Be2CdHgS4 (I-4)

This crystal was modelled from Be2CdHgTe4 (I-4; itself made from CdTe by substitution) by replacing Te by S.

The geometry is from r2SCAN (our DFT code, 500 eV cutoff) under symmetry constraints. Single-point runs followed with the hybrid HSE06 (VASP).

Computing times, on virtual CPUs of a shared AMD EPYC server
Method | k-points | One run
r2SCAN (our DFT code) | 6×6×6 | 39 s on 1 CPU
LAK (VASP) | 6×6×6 | not given
HSE06 (VASP) | 3×3×3 | not given
DD-r2SCANH (VASP) | 3×3×3 | not given
One run is the wall time to compute the 8-atom cell from scratch, at fixed geometry with those k-points, plus any analysis of its bands, orbitals and charges, which differs between methods. One run of DD-r2SCANH (VASP) leaves out the run for its permittivity.

Spin-orbit coupling is left out of the properties listed below, though the crystal holds Hg. The formation energy's elemental references include the S8 molecule. For the thermal conductivity, force constants were fitted to randomly displaced supercells, with k-meshes of their own, for the phonons' Boltzmann equation with three-phonon, four-phonon and isotope scattering. The crystal is perfect, ordered and at its 0 K volume, and conduction and scattering by electrons are left out. With r2SCAN or PBEsol, half of about 90 measured crystals came within a fifth and nine in ten within a factor of 2, not counting the softest and most anharmonic, for which no value is given. Heat that tunnels between modes is added, by Wigner's formula. A random alloy can conduct several times less than an ordered one, and tens of times less if its masses differ widely. A learned potential lacks long-range dipole forces, and is typically 10 to 25% from DFT.

Property | Method and value
Band gap (eV) | r2SCAN gives 2.24, HSE06 gives 2.90
Formation energy (eV/atom) | r2SCAN gives −0.854
Volume per atom (Å³) | r2SCAN gives 19.12
Mean lattice thermal conductivity at 300 K (W/(m K)) | r2SCAN gives 3.68

In r2SCAN the gap is direct; the valence edge is mainly S p; the conduction edge is mainly Hg s, S p and S s.

At 0 K, r2SCAN finds no imaginary vibration at the zone centre.

data_Be2CdHgS4
_symmetry_space_group_name_H-M 'I-4'
_symmetry_Int_Tables_number 82
_cell_length_a 5.476
_cell_length_b 5.476
_cell_length_c 10.203
_cell_angle_alpha 90
_cell_angle_beta 90
_cell_angle_gamma 90
loop_
_atom_site_label
_atom_site_fract_x
_atom_site_fract_y
_atom_site_fract_z
Be1 0 0 0
Be2 0.5 0 0.25
Cd1 0 0.5 0.25
S1 0.2479 0.1839 0.126
Hg1 0 0 0.5